Relaxed structures: Ti4SnBiN2

Films of Ti4SnBiN2 with (11-20) faces were cut to different thicknesses. Each has the bulk's composition, and bare surfaces. The in-plane lattice was held at the bulk's, and all atoms relaxed.

Ti4SnBiN2 (P-6m2), relaxed in r2SCAN+SOC:
{"group": "P-6m2", "cell": {"a": 3.241, "c": 13.16}, "sites": [["Bi", "1d", "1/3", "2/3", 0.5], ["N", "2i", "2/3", "1/3", 0.2504], ["Sn", "1a", 0, 0, 0], ["Ti", "2g", 0, 0, 0.3245], ["Ti", "2h", "1/3", "2/3", 0.1738]]}

The (11-20) surface of Ti4SnBiN2 (P-6m2), 4.8 Å film, relaxed in r2SCAN:
24
Lattice="13.1814 0 0 0 5.612 0 0 0 16.2047" pbc="T T F"
Bi 6.591 1.317 5.901
Sn 0 2.444 6.542
Ti 4.285 2.927 6.569
Ti 8.897 2.927 6.569
Ti 2.428 0.787 6.723
Ti 10.753 0.787 6.723
N 3.402 4.68 6.673
N 9.779 4.68 6.673
Ti 4.589 0.042 8.102
Ti 8.592 0.042 8.102
N 3.431 1.921 8.102
N 9.75 1.921 8.102
Bi 6.591 3.702 8.102
Ti 2.239 3.776 8.102
Ti 10.942 3.776 8.102
Sn 0 5.451 8.102
Ti 2.428 0.787 9.482
Ti 10.753 0.787 9.482
N 3.402 4.68 9.532
N 9.779 4.68 9.532
Ti 4.285 2.927 9.636
Ti 8.897 2.927 9.636
Sn 0 2.444 9.663
Bi 6.591 1.317 10.304

The (11-20) surface of Ti4SnBiN2 (P-6m2), 4.8 Å film, relaxed in PBEsol:
24
Lattice="13.125 0 0 0 5.5588 0 0 0 16.2047" pbc="T T F"
Bi 6.562 1.267 5.985
Sn 0 2.452 6.556
Ti 4.272 2.912 6.607
Ti 8.853 2.912 6.607
Ti 2.39 0.775 6.736
Ti 10.735 0.775 6.736
N 3.373 4.643 6.673
N 9.752 4.643 6.673
Ti 4.554 0.059 8.102
Ti 8.571 0.059 8.102
N 3.394 1.882 8.102
N 9.731 1.882 8.102
Ti 2.231 3.713 8.102
Bi 6.562 3.683 8.102
Ti 10.894 3.713 8.102
Sn 0 5.397 8.102
Ti 2.39 0.775 9.469
Ti 10.735 0.775 9.469
N 3.373 4.643 9.532
N 9.752 4.643 9.532
Sn 0 2.452 9.648
Ti 4.272 2.912 9.597
Ti 8.853 2.912 9.597
Bi 6.562 1.267 10.219

The (11-20) surface of Ti4SnBiN2 (P-6m2), 6.4 Å film, relaxed in r2SCAN:
32
Lattice="13.1814 0 0 0 5.612 0 0 0 17.8071" pbc="T T F"
Bi 6.591 1.337 5.95
Sn 0 2.529 6.404
Ti 4.191 2.929 6.591
Ti 8.99 2.929 6.591
Ti 2.332 0.797 6.677
Ti 10.849 0.797 6.677
N 3.304 4.68 6.693
N 9.878 4.68 6.693
Bi 6.591 3.773 7.93
Sn 0 5.469 7.939
Ti 4.405 0.025 8.127
Ti 8.777 0.025 8.127
N 3.331 1.871 8.123
N 9.851 1.871 8.123
Ti 2.229 3.721 8.16
Ti 10.952 3.721 8.16
Ti 2.229 0.915 9.647
Ti 10.952 0.915 9.647
Ti 4.405 2.831 9.68
Ti 8.777 2.831 9.68
N 3.331 4.677 9.684
N 9.851 4.677 9.684
Bi 6.591 0.967 9.877
Sn 0 2.663 9.868
N 3.304 1.874 11.114
N 9.878 1.874 11.114
Ti 2.332 3.603 11.13
Ti 10.849 3.603 11.13
Ti 4.191 0.123 11.216
Ti 8.99 0.123 11.216
Sn 0 5.335 11.403
Bi 6.591 4.143 11.857

The (11-20) surface of Ti4SnBiN2 (P-6m2), 6.4 Å film, relaxed in PBEsol:
32
Lattice="13.125 0 0 0 5.5588 0 0 0 17.8071" pbc="T T F"
Bi 6.562 1.227 6.047
Sn 0 2.542 6.458
Ti 4.193 2.905 6.63
Ti 8.932 2.905 6.63
Ti 2.313 0.787 6.704
Ti 10.812 0.787 6.704
N 3.289 4.637 6.704
N 9.836 4.637 6.704
Bi 6.562 3.748 7.939
Sn 0 5.417 7.968
Ti 4.383 0.04 8.137
Ti 8.742 0.04 8.137
N 3.31 1.86 8.131
N 9.815 1.86 8.131
Ti 2.223 3.686 8.169
Ti 10.902 3.686 8.169
Ti 2.223 0.907 9.638
Ti 10.902 0.907 9.638
Ti 4.383 2.819 9.67
Ti 8.742 2.819 9.67
N 3.31 4.639 9.677
N 9.815 4.639 9.677
Sn 0 2.638 9.839
Bi 6.562 0.969 9.868
N 3.289 1.858 11.103
N 9.836 1.858 11.103
Ti 2.313 3.566 11.103
Ti 10.812 3.566 11.103
Ti 4.193 0.125 11.177
Ti 8.932 0.125 11.177
Sn 0 5.322 11.349
Bi 6.562 4.007 11.76

The (11-20) surface of Ti4SnBiN2 (P-6m2), 8.0 Å film, relaxed in r2SCAN:
40
Lattice="13.1814 0 0 0 5.612 0 0 0 19.4095" pbc="T T F"
Bi 6.591 1.376 5.843
Sn 0 2.538 6.411
Ti 4.168 2.912 6.582
Ti 9.013 2.912 6.582
Ti 2.32 0.806 6.702
Ti 10.861 0.806 6.702
N 3.285 4.672 6.726
N 9.896 4.672 6.726
Bi 6.591 3.789 7.835
Sn 0 5.521 8.023
Ti 4.423 0.029 8.109
Ti 8.758 0.029 8.109
N 3.337 1.877 8.141
N 9.845 1.877 8.141
Ti 2.221 3.722 8.199
Ti 10.961 3.722 8.199
Ti 2.333 0.916 9.705
Ti 10.849 0.916 9.705
Bi 6.591 0.966 9.705
Sn 0 2.611 9.705
Ti 4.372 2.807 9.705
Ti 8.809 2.807 9.705
N 3.363 4.674 9.705
N 9.818 4.674 9.705
Ti 2.221 3.722 11.211
Ti 10.961 3.722 11.211
Ti 4.423 0.029 11.3
Ti 8.758 0.029 11.3
N 3.337 1.877 11.268
N 9.845 1.877 11.268
Sn 0 5.521 11.387
Bi 6.591 3.789 11.574
Ti 2.32 0.806 12.708
Ti 10.861 0.806 12.708
N 3.285 4.672 12.684
N 9.896 4.672 12.684
Ti 4.168 2.912 12.827
Ti 9.013 2.912 12.827
Sn 0 2.538 12.998
Bi 6.591 1.376 13.566

The (11-20) surface of Ti4SnBiN2 (P-6m2), 8.0 Å film, relaxed in PBEsol:
40
Lattice="13.125 0 0 0 5.5588 0 0 0 19.4095" pbc="T T F"
Bi 6.562 1.275 5.947
Sn 0 2.54 6.448
Ti 4.168 2.893 6.63
Ti 8.957 2.893 6.63
Ti 2.299 0.796 6.733
Ti 10.826 0.796 6.733
N 3.268 4.632 6.737
N 9.857 4.632 6.737
Bi 6.562 3.759 7.861
Sn 0 5.459 8.034
Ti 4.401 0.038 8.127
Ti 8.724 0.038 8.127
N 3.311 1.855 8.16
N 9.814 1.855 8.16
Ti 2.215 3.685 8.208
Ti 10.91 3.685 8.208
Ti 2.306 0.907 9.705
Ti 10.819 0.907 9.705
Bi 6.562 0.973 9.705
Sn 0 2.601 9.705
Ti 4.344 2.79 9.705
Ti 8.781 2.79 9.705
N 3.341 4.64 9.705
N 9.784 4.64 9.705
N 3.311 1.855 11.25
N 9.814 1.855 11.25
Ti 2.215 3.685 11.201
Ti 10.91 3.685 11.201
Ti 4.401 0.038 11.283
Ti 8.724 0.038 11.283
Sn 0 5.459 11.375
Bi 6.562 3.759 11.548
Ti 2.299 0.796 12.676
Ti 10.826 0.796 12.676
N 3.268 4.632 12.673
N 9.857 4.632 12.673
Ti 4.168 2.893 12.78
Ti 8.957 2.893 12.78
Sn 0 2.54 12.961
Bi 6.562 1.275 13.462

The (11-20) surface of Ti4SnBiN2 (P-6m2), 8.0 Å film, relaxed in r2SCAN+SOC:
40
Lattice="13.1609 0 0 0 5.614 0 0 0 19.4095" pbc="T T F"
Bi 6.58 1.38 5.8
Sn 0 2.535 6.409
Ti 4.166 2.915 6.584
Ti 8.995 2.915 6.584
Ti 2.321 0.807 6.7
Ti 10.84 0.807 6.7
N 3.283 4.675 6.726
N 9.877 4.675 6.726
Bi 6.58 3.797 7.824
Sn 0 5.525 8.021
Ti 4.413 0.024 8.121
Ti 8.748 0.024 8.121
N 3.335 1.876 8.14
N 9.826 1.876 8.14
Ti 2.217 3.722 8.197
Ti 10.944 3.722 8.197
Ti 2.328 0.918 9.705
Ti 10.833 0.918 9.705
Bi 6.58 0.974 9.705
Sn 0 2.611 9.705
Ti 4.368 2.806 9.705
Ti 8.793 2.806 9.705
N 3.358 4.672 9.705
N 9.803 4.672 9.705
Ti 2.217 3.722 11.213
Ti 10.944 3.722 11.213
Ti 4.413 0.024 11.289
Ti 8.748 0.024 11.289
N 3.335 1.876 11.269
N 9.826 1.876 11.269
Sn 0 5.525 11.388
Bi 6.58 3.797 11.586
Ti 2.321 0.807 12.71
Ti 10.84 0.807 12.71
N 3.283 4.675 12.684
N 9.877 4.675 12.684
Ti 4.166 2.915 12.825
Ti 8.995 2.915 12.825
Sn 0 2.535 13.001
Bi 6.58 1.38 13.609
